Relaxed structures: ZrSSe

In ZrSSe, every Zr atom was replaced by Ti, Mo or Sn. Each began in the structure of ZrSSe, and the atoms and the lattice relaxed within its symmetry.

ZrSSe (P3m1), relaxed in rVV10:
{"group": "P3m1", "cell": {"a": 3.761, "c": 6.012}, "sites": [["S", "1a", 0, 0, 0.2469], ["Se", "1b", "1/3", "2/3", 0.739], ["Zr", "1c", "2/3", "1/3", 0.0141]]}

TiSSe (P3m1), relaxed in rVV10:
{"group": "P3m1", "cell": {"a": 3.506, "c": 5.941}, "sites": [["S", "1a", 0, 0, 0.2423], ["Se", "1b", "1/3", "2/3", 0.7416], ["Ti", "1c", "2/3", "1/3", 0.0161]]}

MoSSe (P3m1), unstable to distortion according to a learned potential, relaxed in rVV10:
{"group": "P3m1", "cell": {"a": 3.295, "c": 6.286}, "sites": [["Mo", "1c", "2/3", "1/3", 0.0127], ["S", "1a", 0, 0, 0.2565], ["Se", "1b", "1/3", "2/3", 0.7307]]}

SnSSe (P3m1), relaxed in rVV10:
{"group": "P3m1", "cell": {"a": 3.837, "c": 5.95}, "sites": [["S", "1a", 0, 0, 0.2565], ["Se", "1b", "1/3", "2/3", 0.7352], ["Sn", "1c", "2/3", "1/3", 0.0083]]}

TiSSe (P3m1), held on the lattice of ZrSSe, relaxed in rVV10:
{"group": "P3m1", "cell": {"a": 3.762, "c": 6.011}, "sites": [["S", "1a", 0, 0, 0.2211], ["Se", "1b", "1/3", "2/3", 0.76], ["Ti", "1c", "2/3", "1/3", 0.0188]]}
